Relaxed structures: Zn2SeTe

Biaxial strain was applied to Zn2SeTe in the (0001) plane. Positive strain is tensile. The atoms and the rest of the lattice relaxed, so that the only stress is the imposed one.

Zn2SeTe (P3m1), +1% biaxial strain in the (0001) plane, relaxed in PBEsol (GPAW):
{"group": "P3m1", "cell": {"a": 4.168, "c": 6.745}, "sites": [["Se", "1a", 0, 0, 0.8772], ["Te", "1c", "2/3", "1/3", 0.3737], ["Zn", "1a", 0, 0, 0.515], ["Zn", "1c", "2/3", "1/3", 0.9842]]}

Zn2SeTe (P3m1), +2% biaxial strain in the (0001) plane, relaxed in PBEsol (GPAW):
{"group": "P3m1", "cell": {"a": 4.209, "c": 6.707}, "sites": [["Se", "1a", 0, 0, 0.8783], ["Te", "1c", "2/3", "1/3", 0.3751], ["Zn", "1a", 0, 0, 0.5135], ["Zn", "1c", "2/3", "1/3", 0.9831]]}

Zn2SeTe (P3m1), +3% biaxial strain in the (0001) plane, relaxed in PBEsol (GPAW):
{"group": "P3m1", "cell": {"a": 4.25, "c": 6.67}, "sites": [["Se", "1a", 0, 0, 0.8793], ["Te", "1c", "2/3", "1/3", 0.3765], ["Zn", "1a", 0, 0, 0.5122], ["Zn", "1c", "2/3", "1/3", 0.9821]]}

Zn2SeTe (P3m1), +3% biaxial strain in the (0001) plane, other dimensions held, relaxed in PBEsol (GPAW):
{"group": "P3m1", "cell": {"a": 4.25, "c": 6.784}, "sites": [["Se", "1a", 0, 0, 0.8773], ["Te", "1c", "2/3", "1/3", 0.3753], ["Zn", "1a", 0, 0, 0.5134], ["Zn", "1c", "2/3", "1/3", 0.9839]]}
